Relaxed structures: PtCu3Sn4

Biaxial strain was applied to PtCu3Sn4 in the (010) plane. Positive strain is tensile. Indices refer to the conventional cell of the ordered crystal (P2/m). On the hexagonal axes of the simpler crystal in which Cu and Pt aren't told apart, (010) is of the type {11-20}. The atoms and the rest of the lattice relaxed, so that the only stress is the imposed one.

PtCu3Sn4 (P2/m), -2% biaxial strain in the (010) plane, relaxed in PBE:
{"group": "P2/m", "cell": {"a": 5.115, "b": 4.316, "c": 7.047, "beta": 90.12}, "sites": [["Cu", "1a", 0, 0, 0], ["Cu", "1f", 0, 0.5, 0.5], ["Cu", "1h", 0.5, 0.5, 0.5], ["Pt", "1d", 0.5, 0, 0], ["Sn", "2m", 0.255, 0, 0.3466], ["Sn", "2n", 0.2447, 0.5, 0.8397]]}

PtCu3Sn4 (P2/m), -1% biaxial strain in the (010) plane, relaxed in PBE:
{"group": "P2/m", "cell": {"a": 5.167, "b": 4.27, "c": 7.119, "beta": 90.12}, "sites": [["Cu", "1a", 0, 0, 0], ["Cu", "1f", 0, 0.5, 0.5], ["Cu", "1h", 0.5, 0.5, 0.5], ["Pt", "1d", 0.5, 0, 0], ["Sn", "2m", 0.2551, 0, 0.3438], ["Sn", "2n", 0.2449, 0.5, 0.837]]}

PtCu3Sn4 (P2/m), +1% biaxial strain in the (010) plane, relaxed in PBE:
{"group": "P2/m", "cell": {"a": 5.272, "b": 4.167, "c": 7.263, "beta": 90.12}, "sites": [["Cu", "1a", 0, 0, 0], ["Cu", "1f", 0, 0.5, 0.5], ["Cu", "1h", 0.5, 0.5, 0.5], ["Pt", "1d", 0.5, 0, 0], ["Sn", "2m", 0.2548, 0, 0.3366], ["Sn", "2n", 0.246, 0.5, 0.8307]]}

PtCu3Sn4 (P2/m), +2% biaxial strain in the (010) plane, relaxed in PBE:
{"group": "P2/m", "cell": {"a": 5.324, "b": 4.121, "c": 7.335, "beta": 90.12}, "sites": [["Cu", "1a", 0, 0, 0], ["Cu", "1f", 0, 0.5, 0.5], ["Cu", "1h", 0.5, 0.5, 0.5], ["Pt", "1d", 0.5, 0, 0], ["Sn", "2m", 0.2547, 0, 0.3331], ["Sn", "2n", 0.2469, 0.5, 0.8275]]}

PtCu3Sn4 (P2/m), +2% biaxial strain in the (010) plane, other dimensions held, relaxed in PBE:
{"group": "P2/m", "cell": {"a": 5.324, "b": 4.218, "c": 7.335, "beta": 90.12}, "sites": [["Cu", "1a", 0, 0, 0], ["Cu", "1f", 0, 0.5, 0.5], ["Cu", "1h", 0.5, 0.5, 0.5], ["Pt", "1d", 0.5, 0, 0], ["Sn", "2m", 0.2561, 0, 0.3363], ["Sn", "2n", 0.2482, 0.5, 0.8318]]}
